Relaxed structures: SnGe5S2Te4

A uniaxial stress strained SnGe5S2Te4 along [100]. Positive strain is tensile. Indices refer to the conventional cell of the ordered crystal (Cm). The atoms and the rest of the lattice relaxed, so that the only stress is the imposed one.

SnGe5S2Te4 (Cm), relaxed in PBEsol:
{"group": "Cm", "cell": {"a": 18.067, "b": 4.081, "c": 8.35, "beta": 104.57}, "sites": [["Ge", "2a", 0.1611, 0.5, 0.8367], ["Ge", "2a", 0.1776, 0.5, 0.3424], ["Ge", "2a", 0.3327, 0, 0.1813], ["Ge", "2a", 0.4966, 0.5, 0.4998], ["Ge", "2a", 0.4976, 0.5, 0.9707], ["S", "2a", 0.3226, 0.5, 0.4242], ["S", "2a", 0.4954, 0, 0.7824], ["Sn", "2a", 0.3403, 0, 0.6506], ["Te", "2a", 0.1562, 0, 0.6016], ["Te", "2a", 0.1592, 0, 0.1024], ["Te", "2a", 0.3232, 0.5, 0.9435], ["Te", "2a", 0.4955, 0, 0.2693]]}

SnGe5S2Te4 (Cm), relaxed in HSE06:
{"group": "Cm", "cell": {"a": 18.73, "b": 4.095, "c": 8.662, "beta": 107.7}, "sites": [["Ge", "2a", 0.0006, 0, 0.9694], ["Ge", "2a", 0.0008, 0, 0.4925], ["Ge", "2a", 0.1643, 0.5, 0.8326], ["Ge", "2a", 0.1802, 0.5, 0.3379], ["Ge", "2a", 0.3344, 0, 0.1747], ["S", "2a", 0.3186, 0.5, 0.4348], ["S", "2a", 0.491, 0, 0.7872], ["Sn", "2a", 0.3398, 0, 0.6514], ["Te", "2a", 0.1555, 0, 0.604], ["Te", "2a", 0.1588, 0, 0.1035], ["Te", "2a", 0.3209, 0.5, 0.9476], ["Te", "2a", 0.4932, 0, 0.2694]]}

SnGe5S2Te4 (Cm), -2% uniaxial strain along [100], relaxed in r2SCAN (doubtful: the cells may differ in a second way, such as a distortion that only some of them made, so their differences needn't come from the stated change):
{"group": "Cm", "cell": {"a": 18.57, "b": 4.084, "c": 8.819, "beta": 94.9}, "sites": [["Ge", "2a", 0.0358, 0, 0.5166], ["Ge", "2a", 0.1738, 0.5, 0.8512], ["Ge", "2a", 0.3464, 0, 0.1672], ["Ge", "2a", 0.3511, 0, 0.6729], ["Ge", "2a", 0.4956, 0.5, 0.015], ["S", "2a", 0.1663, 0, 0.5772], ["S", "2a", 0.4759, 0, 0.1764], ["Sn", "2a", 0.1754, 0.5, 0.3758], ["Te", "2a", 0.0047, 0.5, 0.7173], ["Te", "2a", 0.1521, 0, 0.0577], ["Te", "2a", 0.3298, 0.5, 0.8822], ["Te", "2a", 0.335, 0.5, 0.3855]]}

SnGe5S2Te4 (Cm), -2% uniaxial strain along [100], relaxed in PBEsol (doubtful: the cells may differ in a second way, such as a distortion that only some of them made, so their differences needn't come from the stated change):
{"group": "Cm", "cell": {"a": 17.716, "b": 4.09, "c": 8.356, "beta": 100.72}, "sites": [["Ge", "2a", 0.0048, 0, 0.0271], ["Ge", "2a", 0.017, 0, 0.5065], ["Ge", "2a", 0.1717, 0.5, 0.8263], ["Ge", "2a", 0.337, 0, 0.6613], ["Ge", "2a", 0.3512, 0, 0.1669], ["S", "2a", 0.1624, 0, 0.5746], ["S", "2a", 0.4943, 0, 0.2077], ["Sn", "2a", 0.1666, 0.5, 0.358], ["Te", "2a", 0.1671, 0, 0.0566], ["Te", "2a", 0.3328, 0.5, 0.8902], ["Te", "2a", 0.3387, 0.5, 0.3934], ["Te", "2a", 0.4984, 0, 0.7265]]}

SnGe5S2Te4 (Cm), -2% uniaxial strain along [100], relaxed in HSE06 (doubtful: the cells may differ in a second way, such as a distortion that only some of them made, so their differences needn't come from the stated change):
{"group": "Cm", "cell": {"a": 18.364, "b": 4.08, "c": 8.752, "beta": 95.89}, "sites": [["Ge", "2a", 0.0349, 0, 0.5169], ["Ge", "2a", 0.1736, 0.5, 0.8494], ["Ge", "2a", 0.3461, 0, 0.1641], ["Ge", "2a", 0.3483, 0, 0.6693], ["Ge", "2a", 0.4967, 0.5, 0.0145], ["S", "2a", 0.1675, 0, 0.5819], ["S", "2a", 0.4772, 0, 0.1765], ["Sn", "2a", 0.1746, 0.5, 0.3763], ["Te", "2a", 0.0034, 0.5, 0.7178], ["Te", "2a", 0.1546, 0, 0.0599], ["Te", "2a", 0.3298, 0.5, 0.8824], ["Te", "2a", 0.3353, 0.5, 0.3858]]}

SnGe5S2Te4 (Cm), -1% uniaxial strain along [100], relaxed in r2SCAN:
{"group": "Cm", "cell": {"a": 18.729, "b": 4.104, "c": 8.714, "beta": 107.77}, "sites": [["Ge", "2a", 0.0004, 0, 0.4923], ["Ge", "2a", 0.0004, 0, 0.9686], ["Ge", "2a", 0.1648, 0.5, 0.8315], ["Ge", "2a", 0.1801, 0.5, 0.3363], ["Ge", "2a", 0.3344, 0, 0.172], ["S", "2a", 0.3188, 0.5, 0.4364], ["S", "2a", 0.4906, 0, 0.7886], ["Sn", "2a", 0.3395, 0, 0.6502], ["Te", "2a", 0.1554, 0, 0.6056], ["Te", "2a", 0.159, 0, 0.1044], ["Te", "2a", 0.3215, 0.5, 0.9475], ["Te", "2a", 0.493, 0, 0.2716]]}

SnGe5S2Te4 (Cm), -1% uniaxial strain along [100], relaxed in PBEsol:
{"group": "Cm", "cell": {"a": 17.888, "b": 4.081, "c": 8.347, "beta": 103.87}, "sites": [["Ge", "2a", 0.0031, 0, 0.0292], ["Ge", "2a", 0.0048, 0, 0.501], ["Ge", "2a", 0.1677, 0.5, 0.8199], ["Ge", "2a", 0.3234, 0, 0.6578], ["Ge", "2a", 0.3405, 0, 0.1635], ["S", "2a", 0.0032, 0.5, 0.2159], ["S", "2a", 0.1764, 0, 0.5766], ["Sn", "2a", 0.16, 0.5, 0.3509], ["Te", "2a", 0.0032, 0.5, 0.7296], ["Te", "2a", 0.1761, 0, 0.0571], ["Te", "2a", 0.34, 0.5, 0.8961], ["Te", "2a", 0.3435, 0.5, 0.3973]]}

SnGe5S2Te4 (Cm), -1% uniaxial strain along [100], relaxed in HSE06:
{"group": "Cm", "cell": {"a": 18.542, "b": 4.096, "c": 8.637, "beta": 106.94}, "sites": [["Ge", "2a", 0.1635, 0.5, 0.8332], ["Ge", "2a", 0.1798, 0.5, 0.3384], ["Ge", "2a", 0.334, 0, 0.1738], ["Ge", "2a", 0.4998, 0.5, 0.4928], ["Ge", "2a", 0.4999, 0.5, 0.9697], ["S", "2a", 0.3194, 0.5, 0.4332], ["S", "2a", 0.492, 0, 0.7878], ["Sn", "2a", 0.3397, 0, 0.6502], ["Te", "2a", 0.1556, 0, 0.6046], ["Te", "2a", 0.159, 0, 0.1043], ["Te", "2a", 0.3214, 0.5, 0.9467], ["Te", "2a", 0.4939, 0, 0.2702]]}

SnGe5S2Te4 (Cm), +1% uniaxial strain along [100], relaxed in r2SCAN:
{"group": "Cm", "cell": {"a": 19.123, "b": 4.102, "c": 8.765, "beta": 109.35}, "sites": [["Ge", "2a", 0.1646, 0.5, 0.8261], ["Ge", "2a", 0.3187, 0, 0.6646], ["Ge", "2a", 0.3338, 0, 0.17], ["Ge", "2a", 0.4979, 0.5, 0.5076], ["Ge", "2a", 0.4984, 0.5, 0.0317], ["S", "2a", 0.0114, 0.5, 0.2127], ["S", "2a", 0.1822, 0, 0.5611], ["Sn", "2a", 0.1605, 0.5, 0.3475], ["Te", "2a", 0.0084, 0.5, 0.7294], ["Te", "2a", 0.1796, 0, 0.0507], ["Te", "2a", 0.3415, 0.5, 0.8975], ["Te", "2a", 0.3448, 0.5, 0.3961]]}

SnGe5S2Te4 (Cm), +1% uniaxial strain along [100], relaxed in PBEsol:
{"group": "Cm", "cell": {"a": 18.25, "b": 4.082, "c": 8.356, "beta": 105.25}, "sites": [["Ge", "2a", 0.1625, 0.5, 0.8368], ["Ge", "2a", 0.1787, 0.5, 0.3426], ["Ge", "2a", 0.3331, 0, 0.1822], ["Ge", "2a", 0.4978, 0.5, 0.5006], ["Ge", "2a", 0.4982, 0.5, 0.9708], ["S", "2a", 0.3219, 0.5, 0.4249], ["S", "2a", 0.4939, 0, 0.7812], ["Sn", "2a", 0.3405, 0, 0.6519], ["Te", "2a", 0.1559, 0, 0.6005], ["Te", "2a", 0.1586, 0, 0.1011], ["Te", "2a", 0.3226, 0.5, 0.944], ["Te", "2a", 0.4943, 0, 0.2685]]}

SnGe5S2Te4 (Cm), +1% uniaxial strain along [100], relaxed in HSE06:
{"group": "Cm", "cell": {"a": 18.929, "b": 4.094, "c": 8.69, "beta": 108.52}, "sites": [["Ge", "2a", 0.0012, 0, 0.9693], ["Ge", "2a", 0.0018, 0, 0.4924], ["Ge", "2a", 0.165, 0.5, 0.8318], ["Ge", "2a", 0.1807, 0.5, 0.3375], ["Ge", "2a", 0.3349, 0, 0.1754], ["S", "2a", 0.318, 0.5, 0.4362], ["S", "2a", 0.49, 0, 0.7867], ["Sn", "2a", 0.3397, 0, 0.6524], ["Te", "2a", 0.1555, 0, 0.6034], ["Te", "2a", 0.1586, 0, 0.1027], ["Te", "2a", 0.3203, 0.5, 0.9486], ["Te", "2a", 0.4924, 0, 0.2688]]}

SnGe5S2Te4 (Cm), +2% uniaxial strain along [100], relaxed in r2SCAN:
{"group": "Cm", "cell": {"a": 19.324, "b": 4.1, "c": 8.8, "beta": 110.2}, "sites": [["Ge", "2a", 0.0022, 0, 0.968], ["Ge", "2a", 0.003, 0, 0.492], ["Ge", "2a", 0.1666, 0.5, 0.8292], ["Ge", "2a", 0.1816, 0.5, 0.3349], ["Ge", "2a", 0.336, 0, 0.1748], ["S", "2a", 0.3171, 0.5, 0.4405], ["S", "2a", 0.4877, 0, 0.7867], ["Sn", "2a", 0.3394, 0, 0.6538], ["Te", "2a", 0.1552, 0, 0.6032], ["Te", "2a", 0.1584, 0, 0.1016], ["Te", "2a", 0.3197, 0.5, 0.9503], ["Te", "2a", 0.491, 0, 0.2698]]}

SnGe5S2Te4 (Cm), +2% uniaxial strain along [100], relaxed in PBEsol:
{"group": "Cm", "cell": {"a": 18.431, "b": 4.082, "c": 8.363, "beta": 105.92}, "sites": [["Ge", "2a", 0.1637, 0.5, 0.8367], ["Ge", "2a", 0.1797, 0.5, 0.3427], ["Ge", "2a", 0.3335, 0, 0.183], ["Ge", "2a", 0.4987, 0.5, 0.9709], ["Ge", "2a", 0.4989, 0.5, 0.5013], ["S", "2a", 0.3213, 0.5, 0.4255], ["S", "2a", 0.4926, 0, 0.7802], ["Sn", "2a", 0.3406, 0, 0.653], ["Te", "2a", 0.1556, 0, 0.5995], ["Te", "2a", 0.158, 0, 0.0999], ["Te", "2a", 0.3221, 0.5, 0.9445], ["Te", "2a", 0.4932, 0, 0.2678]]}

SnGe5S2Te4 (Cm), +2% uniaxial strain along [100], relaxed in HSE06:
{"group": "Cm", "cell": {"a": 19.124, "b": 4.091, "c": 8.72, "beta": 109.29}, "sites": [["Ge", "2a", 0.1645, 0.5, 0.8235], ["Ge", "2a", 0.3191, 0, 0.6632], ["Ge", "2a", 0.3342, 0, 0.169], ["Ge", "2a", 0.4972, 0.5, 0.5081], ["Ge", "2a", 0.4982, 0.5, 0.0311], ["S", "2a", 0.0111, 0.5, 0.2139], ["S", "2a", 0.1828, 0, 0.562], ["Sn", "2a", 0.1604, 0.5, 0.3461], ["Te", "2a", 0.0082, 0.5, 0.7321], ["Te", "2a", 0.1802, 0, 0.0503], ["Te", "2a", 0.3415, 0.5, 0.8982], ["Te", "2a", 0.3445, 0.5, 0.3974]]}

SnGe5S2Te4 (Cm), +2% uniaxial strain along [100], other dimensions held, relaxed in r2SCAN:
{"group": "Cm", "cell": {"a": 19.305, "b": 4.103, "c": 8.755, "beta": 108.87}, "sites": [["Ge", "2a", 0.0019, 0, 0.9688], ["Ge", "2a", 0.0032, 0, 0.4945], ["Ge", "2a", 0.1674, 0.5, 0.8309], ["Ge", "2a", 0.182, 0.5, 0.3357], ["Ge", "2a", 0.3355, 0, 0.1743], ["S", "2a", 0.317, 0.5, 0.4374], ["S", "2a", 0.4876, 0, 0.7871], ["Sn", "2a", 0.3395, 0, 0.6521], ["Te", "2a", 0.1552, 0, 0.603], ["Te", "2a", 0.158, 0, 0.1016], ["Te", "2a", 0.3202, 0.5, 0.9486], ["Te", "2a", 0.4905, 0, 0.271]]}

SnGe5S2Te4 (Cm), +2% uniaxial strain along [100], other dimensions held, relaxed in PBEsol:
{"group": "Cm", "cell": {"a": 18.43, "b": 4.081, "c": 8.36, "beta": 104.86}, "sites": [["Ge", "2a", 0.1643, 0.5, 0.8379], ["Ge", "2a", 0.1797, 0.5, 0.343], ["Ge", "2a", 0.3332, 0, 0.1836], ["Ge", "2a", 0.4987, 0.5, 0.9711], ["Ge", "2a", 0.4993, 0.5, 0.5023], ["S", "2a", 0.3205, 0.5, 0.4234], ["S", "2a", 0.4929, 0, 0.7806], ["Sn", "2a", 0.341, 0, 0.6529], ["Te", "2a", 0.1557, 0, 0.5989], ["Te", "2a", 0.1577, 0, 0.0994], ["Te", "2a", 0.3223, 0.5, 0.9435], ["Te", "2a", 0.4927, 0, 0.2682]]}

SnGe5S2Te4 (Cm), +2% uniaxial strain along [100], other dimensions held, relaxed in HSE06:
{"group": "Cm", "cell": {"a": 19.109, "b": 4.095, "c": 8.675, "beta": 107.99}, "sites": [["Ge", "2a", 0.0015, 0, 0.9695], ["Ge", "2a", 0.0029, 0, 0.4947], ["Ge", "2a", 0.1668, 0.5, 0.8327], ["Ge", "2a", 0.1813, 0.5, 0.3374], ["Ge", "2a", 0.3349, 0, 0.1766], ["S", "2a", 0.3172, 0.5, 0.4347], ["S", "2a", 0.4888, 0, 0.7863], ["Sn", "2a", 0.3396, 0, 0.6524], ["Te", "2a", 0.1555, 0, 0.602], ["Te", "2a", 0.1581, 0, 0.1013], ["Te", "2a", 0.3202, 0.5, 0.9482], ["Te", "2a", 0.4912, 0, 0.2693]]}
